Li2HgI4 (I-4)

Li2HgI4 was modelled from Ag2HgI4 (I-4) by replacing Ag by Li.

We optimised the atoms and lattice with plane-wave r2SCAN in VASP, keeping the symmetry. We then ran the hybrid PBE0@PBE (GPAW) on the result. For comparison we relaxed it with PBEsol (ABINIT) and the machine-learned potential PET-OMat-S+D3(BJ).

Computing times, on virtual CPUs of a shared server
Method | k-points | One run
r2SCAN (VASP) | 5×5×5 | not given
r2SCAN (GPAW) | 5×5×5 | 4 min on 8 CPUs
PBEsol (ABINIT) | 5×5×5 | not given
MS2 (GPAW) | 5×5×5 | 7.7 min on 2 CPUs
PBE0@PBE (GPAW) | 3×3×3 | 2.3 min on 2 CPUs
PET-OMat-S+D3(BJ) | n/a | under 1 s on 1 CPU
One run is the wall time to compute the 7-atom cell from scratch, at fixed geometry with those k-points, plus any analysis of its bands, orbitals and charges, which differs between methods.

Spin-orbit coupling is left out of the properties listed below, though the crystal holds Hg and I. The formation energy's elemental references include the I2 molecule.

Band gap (eV): r2SCAN gives 2.47, PBE0@PBE gives 3.77, PBEsol gives 2.05
Formation energy (eV/atom): r2SCAN gives −1.085, PBEsol gives −1.002, PET-OMat-S+D3(BJ) gives −1.070
Volume per atom (Å³): r2SCAN gives 36.95, PBEsol gives 35.25, PET-OMat-S+D3(BJ) gives 34.71
Bulk modulus (GPa): PET-OMat-S+D3(BJ) gives 15
Harmonic-mean electron mass (m_e): r2SCAN gives 0.504
Harmonic-mean hole mass (m_e): r2SCAN gives 0.75
Shear modulus (GPa): PET-OMat-S+D3(BJ) gives 6

In r2SCAN the gap is direct; the valence edge is mainly I p; the conduction edge is mainly Hg s and I p.

At 0 K, local-orbital revPBE+D3(BJ) in the program SIESTA finds no imaginary vibration at the zone centre.

{"space_group": "I-4 (No. 82)", "abc_angstrom": [6.345, 6.345, 12.851], "angles": [90, 90, 90], "sites": [["Li", "2d", 0.5, 0, 0.25], ["Li", "2b", 0, 0, 0.5], ["I", "8g", 0.2482, 0.2617, 0.131], ["Hg", "2a", 0, 0, 0]]}

Li has 4 I at 2.77 Å; Hg has 4 I at 2.84 Å.